Relaxed structures: Sc2In2GaN5

One point defect at a time was put into Sc2In2GaN5: Ga-on-Sc antisite; In-on-Sc antisite; Sc-on-In antisite. The perfect cell has 30 atoms. Its lattice was held, and the atoms relaxed.

A neutral Ga-on-Sc antisite in Sc2In2GaN5 (R-3m), 30-atom cell, relaxed in HSE06:
30
Lattice="-4.7962 -2.7691 0 -4.7962 2.7691 0 1.5987 -0.923 -12.8359" pbc="T T T"
N -6.395 -0.001 -11.677
N -3.197 0 -11.677
N 0 0 -11.646
Sc -3.189 -1.842 -10.401
Sc -4.796 0.914 -10.401
Sc -1.607 0.928 -10.4
N -4.795 -0.921 -9.146
N -1.599 -0.925 -9.146
N -3.198 1.846 -9.146
In -6.395 0.001 -7.772
In -3.198 0 -7.772
In 0.001 0 -7.777
N -3.198 -1.846 -6.405
N -4.796 0.923 -6.405
N -1.598 0.923 -6.428
In -4.804 -0.927 -5.05
In -1.599 -0.915 -5.05
In -3.19 1.842 -5.05
N -6.395 -0.039 -3.676
N -3.164 0.02 -3.676
N -0.034 0.02 -3.675
Ga -1.599 0.923 -2.477
Sc -3.198 -1.846 -2.42
Sc -4.796 0.923 -2.42
N -4.857 -0.958 -1.193
N -1.599 -0.852 -1.193
N -3.136 1.811 -1.193
Ga -6.395 -0.06 -0.006
Ga -3.145 0.031 -0.006
Ga -0.052 0.03 -0.005

A neutral Ga-on-Sc antisite in Sc2In2GaN5 (R-3m), 30-atom cell, relaxed in PBEsol:
30
Lattice="-4.7993 -2.7709 0 -4.7993 2.7709 0 1.5998 -0.9236 -12.7988" pbc="T T T"
N -6.399 -0.001 -11.64
N -3.199 0 -11.64
N 0 0 -11.607
Sc -3.192 -1.843 -10.378
Sc -4.799 0.915 -10.378
Sc -1.607 0.928 -10.377
N -4.798 -0.922 -9.137
N -1.6 -0.926 -9.137
N -3.2 1.848 -9.138
In -6.399 0.001 -7.761
In -3.2 0 -7.761
In 0.001 0 -7.765
N -3.2 -1.847 -6.388
N -4.799 0.924 -6.388
N -1.599 0.923 -6.413
In -4.806 -0.928 -5.029
In -1.6 -0.916 -5.029
In -3.193 1.844 -5.029
N -6.399 -0.037 -3.65
N -3.167 0.019 -3.65
N -0.032 0.019 -3.65
Ga -1.6 0.924 -2.467
Sc -3.2 -1.847 -2.402
Sc -4.799 0.924 -2.402
N -4.86 -0.959 -1.187
N -1.6 -0.854 -1.187
N -3.139 1.812 -1.188
Ga -6.4 -0.057 -0.001
Ga -3.151 0.029 -0.001
Ga -0.049 0.028 -0.001

A neutral Ga-on-Sc antisite in Sc2In2GaN5 (R-3m), 30-atom cell, relaxed in r2SCAN:
30
Lattice="-4.8113 -2.7778 0 -4.8113 2.7778 0 1.6038 -0.9259 -12.8662" pbc="T T T"
N -6.415 -0.001 -11.708
N -3.207 0 -11.708
N 0 0 -11.675
Sc -3.199 -1.847 -10.429
Sc -4.811 0.916 -10.429
Sc -1.612 0.931 -10.428
N -4.81 -0.924 -9.171
N -1.605 -0.928 -9.171
N -3.208 1.852 -9.171
In -6.415 0.001 -7.792
In -3.208 0 -7.792
In 0.001 0 -7.797
N -3.208 -1.852 -6.42
N -4.811 0.926 -6.42
N -1.603 0.926 -6.444
In -4.818 -0.93 -5.059
In -1.604 -0.918 -5.059
In -3.201 1.848 -5.059
N -6.415 -0.04 -3.68
N -3.173 0.02 -3.68
N -0.035 0.02 -3.68
Ga -1.604 0.926 -2.484
Sc -3.208 -1.852 -2.419
Sc -4.811 0.926 -2.419
N -4.877 -0.964 -1.194
N -1.604 -0.85 -1.194
N -3.142 1.814 -1.195
Ga -6.416 -0.064 -0.005
Ga -3.153 0.032 -0.005
Ga -0.055 0.032 -0.005

A neutral In-on-Sc antisite in Sc2In2GaN5 (R-3m), 30-atom cell, relaxed in HSE06:
30
Lattice="-4.7962 -2.7691 0 -4.7962 2.7691 0 1.5987 -0.923 -12.8359" pbc="T T T"
Ga -4.796 -0.93 -12.81
Ga -1.593 -0.92 -12.81
Ga 1.593 -0.92 -12.81
N 0 0 -11.655
N -6.395 0 -11.636
N -3.198 0 -11.636
Sc -3.194 -1.844 -10.392
Sc -4.796 0.919 -10.392
Sc -1.602 0.925 -10.392
N -4.797 -0.924 -9.143
N -1.598 -0.922 -9.143
N -3.198 1.846 -9.143
In -6.395 0.001 -7.787
In -3.198 -0.001 -7.787
In 0.001 -0.001 -7.788
N -3.197 -1.846 -6.437
N -4.796 0.923 -6.437
N -1.599 0.923 -6.428
In -4.798 -0.924 -5.086
In -1.599 -0.921 -5.086
In -3.196 1.845 -5.086
N -6.395 0.03 -3.727
N -3.223 -0.015 -3.727
N 0.026 -0.015 -3.728
In -1.599 0.923 -2.452
Sc -3.197 -1.846 -2.435
Sc -4.796 0.923 -2.435
N -4.776 -0.911 -1.135
N -1.599 -0.947 -1.135
N -3.218 1.858 -1.135

A neutral In-on-Sc antisite in Sc2In2GaN5 (R-3m), 30-atom cell, relaxed in PBEsol:
30
Lattice="-4.7993 -2.7709 0 -4.7993 2.7709 0 1.5998 -0.9236 -12.7988" pbc="T T T"
Ga -4.799 -0.932 -12.767
Ga -1.593 -0.92 -12.767
Ga 1.593 -0.92 -12.767
N -6.399 0 -11.596
N -3.2 0 -11.596
N 0 0 -11.616
Sc -3.196 -1.845 -10.369
Sc -4.799 0.919 -10.369
Sc -1.604 0.926 -10.368
N -4.8 -0.925 -9.135
N -1.599 -0.922 -9.135
N -3.2 1.848 -9.135
In -6.399 0.001 -7.776
In -3.201 -0.001 -7.776
In 0.001 -0.001 -7.777
N -3.199 -1.847 -6.421
N -4.799 0.924 -6.421
N -1.6 0.924 -6.414
In -4.802 -0.925 -5.068
In -1.6 -0.921 -5.068
In -3.197 1.846 -5.068
N -6.399 0.035 -3.705
N -3.23 -0.017 -3.705
N 0.03 -0.017 -3.705
Sc -3.2 -1.847 -2.419
Sc -4.799 0.924 -2.419
In -1.6 0.924 -2.441
N -4.777 -0.911 -1.126
N -1.6 -0.95 -1.126
N -3.222 1.86 -1.126

A neutral In-on-Sc antisite in Sc2In2GaN5 (R-3m), 30-atom cell, relaxed in r2SCAN:
30
Lattice="-4.8113 -2.7778 0 -4.8113 2.7778 0 1.6038 -0.9259 -12.8662" pbc="T T T"
Ga -4.811 -0.933 -12.839
Ga -1.598 -0.923 -12.839
Ga 1.598 -0.923 -12.839
N -6.415 0 -11.665
N -3.208 0 -11.665
N 0 0 -11.683
Sc -3.204 -1.85 -10.42
Sc -4.811 0.922 -10.42
Sc -1.607 0.928 -10.42
N -4.812 -0.927 -9.168
N -1.603 -0.925 -9.168
N -3.208 1.852 -9.168
In -6.415 0.001 -7.808
In -3.208 -0.001 -7.808
In 0.001 -0.001 -7.809
N -3.208 -1.852 -6.452
N -4.811 0.926 -6.452
N -1.604 0.926 -6.445
In -4.813 -0.927 -5.097
In -1.604 -0.924 -5.097
In -3.206 1.851 -5.097
N -6.415 0.03 -3.734
N -3.234 -0.015 -3.734
N 0.026 -0.015 -3.734
In -1.604 0.926 -2.457
Sc -3.208 -1.852 -2.436
Sc -4.811 0.926 -2.436
N -4.792 -0.915 -1.134
N -1.604 -0.949 -1.134
N -3.227 1.863 -1.134

A neutral Sc-on-In antisite in Sc2In2GaN5 (R-3m), 30-atom cell, relaxed in HSE06:
30
Lattice="-4.7962 -2.7691 0 -4.7962 2.7691 0 1.5987 -0.923 -12.8359" pbc="T T T"
N -3.197 0 -11.668
N -6.395 0 -11.65
N 0 0 -11.65
Sc -3.198 -1.841 -10.395
Sc -4.792 0.921 -10.395
Sc -1.603 0.921 -10.395
N -4.751 -0.897 -9.124
N -1.644 -0.897 -9.124
N -3.197 1.794 -9.124
In -6.395 0 -7.784
Sc -3.198 0 -7.751
In 0 0 -7.784
N -3.197 -1.833 -6.43
N -4.785 0.917 -6.431
N -1.61 0.917 -6.43
In -7.994 -0.916 -5.07
In -4.802 -0.927 -5.07
In -1.593 -0.927 -5.07
N -6.395 0 -3.696
N -3.198 0 -3.695
N 0 0 -3.696
Sc -3.198 -1.844 -2.442
Sc -4.795 0.922 -2.443
Sc -1.6 0.922 -2.442
N -7.992 -0.922 -1.175
N -4.797 -0.925 -1.175
N -1.6 -0.922 -1.175
Ga -6.393 0.001 -0.001
Ga -3.199 0.001 0
Ga -4.796 2.767 -0.001

A neutral Sc-on-In antisite in Sc2In2GaN5 (R-3m), 30-atom cell, relaxed in PBEsol:
30
Lattice="-4.7993 -2.7709 0 -4.7993 2.7709 0 1.5998 -0.9236 -12.7988" pbc="T T T"
N -6.399 0 -11.612
N -3.199 0 -11.632
N 0 0 -11.612
Sc -3.2 -1.842 -10.373
Sc -4.794 0.921 -10.373
Sc -1.605 0.921 -10.373
N -4.746 -0.893 -9.112
N -1.653 -0.893 -9.112
N -3.2 1.786 -9.112
In -6.399 0 -7.772
In 0 0 -7.772
Sc -3.2 0 -7.737
N -3.2 -1.833 -6.414
N -4.787 0.916 -6.414
N -1.612 0.916 -6.414
In -7.999 -0.915 -5.048
In -4.807 -0.928 -5.048
In -1.593 -0.928 -5.048
N -6.399 0 -3.666
N -3.2 0 -3.668
N 0 -0.001 -3.666
Sc -3.2 -1.846 -2.428
Sc -4.798 0.923 -2.429
Sc -1.601 0.923 -2.428
N -7.997 -0.922 -1.173
N -4.8 -0.926 -1.173
N -1.602 -0.923 -1.173
Ga -6.397 0.001 -0.001
Ga -3.201 0.001 0
Ga -4.799 2.769 -0.001

A neutral Sc-on-In antisite in Sc2In2GaN5 (R-3m), 30-atom cell, relaxed in r2SCAN:
30
Lattice="-4.8113 -2.7778 0 -4.8113 2.7778 0 1.6038 -0.9259 -12.8662" pbc="T T T"
N -6.415 0 -11.68
N -3.207 0 -11.697
N 0 0 -11.68
Sc -3.208 -1.846 -10.424
Sc -4.807 0.923 -10.424
Sc -1.609 0.923 -10.424
N -4.765 -0.899 -9.149
N -1.65 -0.899 -9.149
N -3.208 1.798 -9.149
In -6.415 0 -7.804
Sc -3.208 0 -7.775
In 0 0 -7.804
N -3.208 -1.839 -6.445
N -4.8 0.92 -6.446
N -1.615 0.92 -6.445
In -8.019 -0.919 -5.08
In -4.817 -0.929 -5.08
In -1.598 -0.929 -5.08
N -6.415 0 -3.7
N -3.208 0 -3.7
N 0 0 -3.7
Sc -3.208 -1.851 -2.444
Sc -4.81 0.925 -2.445
Sc -1.605 0.925 -2.444
N -8.017 -0.925 -1.174
N -4.812 -0.928 -1.174
N -1.605 -0.925 -1.174
Ga -6.413 0.001 -0.001
Ga -3.209 0.001 0
Ga -4.811 2.776 -0.001
